Computed properties of BaRhAl2 (R-3m)

BaRhAl2 was modelled from BaPtAl2 (R-3m) by replacing Pt by Rh.

r2SCAN: meta-GGA DFT (our DFT code), gave the structure
PBEsol: plane-wave DFT (our DFT code), relaxed for itself

Computing times, on virtual CPUs of a shared AMD EPYC server
Method | k-points | One run
r2SCAN (our DFT code) | 10×10×10 | 42 s on 1 CPU
PBEsol (our DFT code) | 10×10×10 | 28 s on 1 CPU
MS2 (GPAW) | 10×10×10 | not given
r2SCAN-L (VASP) | 10×10×10 | not given
HSE06 (our DFT code) | 8×8×8 | 35 s on 4 CPUs
HSE12s (our DFT code) | 8×8×8 | 33 s on 4 CPUs
RPA@r2SCAN (VASP) | n/a | not given
One run is the wall time to compute the 4-atom cell from scratch, at fixed geometry with those k-points, plus any analysis of its bands, orbitals and charges, which differs between methods. The RPA's time for a cell covers about twenty starts of its program, on the primitive cell and several k-meshes, which count as one run.

The plasma energy is the unscreened one, from the bands' slopes on the Fermi surface, which was sampled on a fine grid of its own, and not on the k-mesh. It is not the plasmon's energy, which is shifted by transitions between bands. Among metals that have been measured, Drude fits to optical data mostly come within 10% of such values for simple and noble metals. They are up to about 40% lower for transition metals and their compounds, and lower still for strongly correlated ones. The mean over directions is a root mean square, and can be far from the value in any one direction: here the values in the basal plane and along c differ by a factor of up to 3.0. The resistivity is only the part that phonons cause in a perfect, ordered crystal, by the Boltzmann equation with harmonic phonons and no thermal expansion. In tests, half of 74 compounds measured 1.1 to 2 times r2SCAN's value, or 1.2 to 2.1 times PBEsol's, in part from their defects. A quarter measured more, carbides often several times as much, and a few about a third less than was computed. The mean over directions is the inverse of the mean conductivity, and is near a polycrystal's value.

The crystal is trigonal (R-3m). Its primitive cell in JSON:
{"lattice_angstrom": [[4.3188, 0.0, 0.0], [-2.1594, -3.7402, 0.0], [0.0, 2.4935, -6.1135]], "species": ["Al", "Al", "Ba", "Rh"], "fractional": [[0.8082, 0.6164, 0.4246], [0.1918, 0.3836, 0.5754], [0.0, 0.0, 0.0], [0.5, 0.0, 0.5]]}

Property | Method and value
Formation energy (eV/atom) | r2SCAN gives −0.614, PBEsol gives −0.528
Volume per atom (Å³) | r2SCAN gives 24.69, PBEsol gives 23.84
Resistivity from phonons at 300 K (mean over directions), in μΩ cm | r2SCAN gives 30.0, PBEsol gives 32.2
Drude plasma energy (mean over directions), in eV | r2SCAN gives 4.88, PBEsol gives 4.98

It has no band gap in r2SCAN. It has none in HSE06 or HSE12s either.

At 0 K, r2SCAN finds no imaginary vibration in a supercell of 256 atoms. The RPA's numerical error is about 5 meV per atom in a crystal with a clear gap and 15 in one without, or at times three times that, so it doesn't resolve smaller differences. In RPA@r2SCAN (VASP), at the r2SCAN geometry, this crystal's formation energy from the elements is −0.553 eV/atom.